Relaxed structures: Sr2Pt6BP

One point defect at a time was put into Sr2Pt6BP: Sr vacancy; P interstitial. The perfect cell has 30 atoms. Its lattice was held, and the atoms relaxed.

Sr2Pt6BP (R-3m), relaxed in r2SCAN (VASP):
{"group": "R-3m", "cell": {"a": 5.937, "c": 17.604}, "sites": [["B", "3a", 0, 0, 0], ["P", "3b", 0, 0, 0.5], ["Pt", "18h", 0.0258, 0.5129, 0.272], ["Sr", "6c", 0, 0, 0.2171]]}

Sr2Pt6BP (R-3m), relaxed in PBEsol (GPAW):
{"group": "R-3m", "cell": {"a": 5.881, "c": 17.612}, "sites": [["B", "3a", 0, 0, 0], ["P", "3b", 0, 0, 0.5], ["Pt", "18h", 0.0249, 0.5124, 0.272], ["Sr", "6c", 0, 0, 0.217]]}

A neutral Sr vacancy in Sr2Pt6BP (R-3m), 30-atom cell, relaxed in r2SCAN (VASP):
29
Lattice="-5.9368 0 0 2.9684 -5.1414 0 0 0 17.6037" pbc="T T T"
B 0 0 0.063
Pt -2.968 -3.281 1.103
Pt -4.326 -0.93 1.103
Pt -1.611 -0.93 1.103
Sr 0 -3.428 2.218
P -2.968 -1.714 2.962
Pt -4.314 -2.49 4.793
Pt -1.623 -2.49 4.793
Pt -2.968 -0.161 4.793
B 0 -3.428 5.784
Pt -1.611 -4.358 6.878
Pt 1.611 -4.358 6.878
Pt 0 -1.567 6.878
Sr -2.968 -1.714 7.853
P 0 0 8.735
Sr 0 -3.428 9.612
Pt -2.968 -3.559 10.627
Pt -4.566 -0.791 10.627
Pt -1.371 -0.791 10.627
B -2.968 -1.714 11.723
Pt 0 -5.011 12.82
Pt -1.372 -2.636 12.82
Pt 1.372 -2.636 12.82
Sr 0 0 13.805
P 0 -3.428 14.701
Sr -2.968 -1.714 15.615
Pt -1.369 -4.218 16.565
Pt 1.369 -4.218 16.565
Pt 0 -1.847 16.565

A neutral Sr vacancy in Sr2Pt6BP (R-3m), 30-atom cell, relaxed in PBEsol (GPAW):
29
Lattice="-5.8811 0 0 2.9406 -5.0932 0 0 0 17.6124" pbc="T T T"
B 0 0 0.06
Pt -2.941 -3.256 1.101
Pt -4.29 -0.918 1.101
Pt -1.591 -0.918 1.101
Sr 0 -3.395 2.215
P -2.941 -1.698 2.961
Pt -4.279 -2.471 4.795
Pt -1.602 -2.471 4.795
Pt -2.941 -0.152 4.795
B 0 -3.395 5.793
Pt -1.59 -4.313 6.889
Pt 1.59 -4.313 6.889
Pt 0 -1.56 6.889
Sr -2.941 -1.698 7.857
P 0 0 8.747
Sr 0 -3.395 9.621
Pt -2.941 -3.52 10.635
Pt -4.519 -0.787 10.635
Pt -1.362 -0.787 10.635
B -2.941 -1.698 11.73
Pt 0 -4.969 12.824
Pt -1.363 -2.609 12.824
Pt 1.363 -2.609 12.824
Sr 0 0 13.811
P 0 -3.395 14.705
Sr -2.941 -1.698 15.619
Pt -1.361 -4.181 16.569
Pt 1.361 -4.181 16.569
Pt 0 -1.824 16.569

A neutral P interstitial in Sr2Pt6BP (R-3m), 30-atom cell, relaxed in r2SCAN (VASP):
{"group": "C2/m", "cell": {"a": 10.283, "b": 5.937, "c": 17.604, "beta": 90.0}, "sites": [["B", "2a", 0, 0, 0], ["B", "4i", 0.18, 0.5, 0.6808], ["P", "4i", 0.0986, 0, 0.5121], ["P", "4i", 0.1582, 0.5, 0.1608], ["Pt", "4i", 0.0008, 0.5, 0.2648], ["Pt", "4i", 0.1495, 0, 0.3861], ["Pt", "4i", 0.1816, 0, 0.9405], ["Pt", "8j", 0.0889, 0.2703, 0.059], ["Pt", "8j", 0.0939, 0.2371, 0.6159], ["Pt", "8j", 0.2269, 0.2694, 0.2635], ["Sr", "4i", 0.0135, 0, 0.787], ["Sr", "4i", 0.1394, 0.5, 0.439], ["Sr", "4i", 0.1702, 0.5, 0.8876]]}

A neutral P interstitial in Sr2Pt6BP (R-3m), 30-atom cell, relaxed in PBEsol (GPAW):
{"group": "C2/m", "cell": {"a": 10.186, "b": 5.881, "c": 17.612, "beta": 90.0}, "sites": [["B", "2a", 0, 0, 0], ["B", "4i", 0.1798, 0.5, 0.6797], ["P", "4i", 0.1007, 0, 0.5111], ["P", "4i", 0.1584, 0.5, 0.1611], ["Pt", "4i", 0.0002, 0.5, 0.2646], ["Pt", "4i", 0.1475, 0, 0.385], ["Pt", "4i", 0.1808, 0, 0.9403], ["Pt", "8j", 0.0887, 0.2694, 0.0592], ["Pt", "8j", 0.0937, 0.2368, 0.6159], ["Pt", "8j", 0.2279, 0.2684, 0.2634], ["Sr", "4i", 0.0133, 0, 0.7872], ["Sr", "4i", 0.1389, 0.5, 0.4385], ["Sr", "4i", 0.17, 0.5, 0.8877]]}
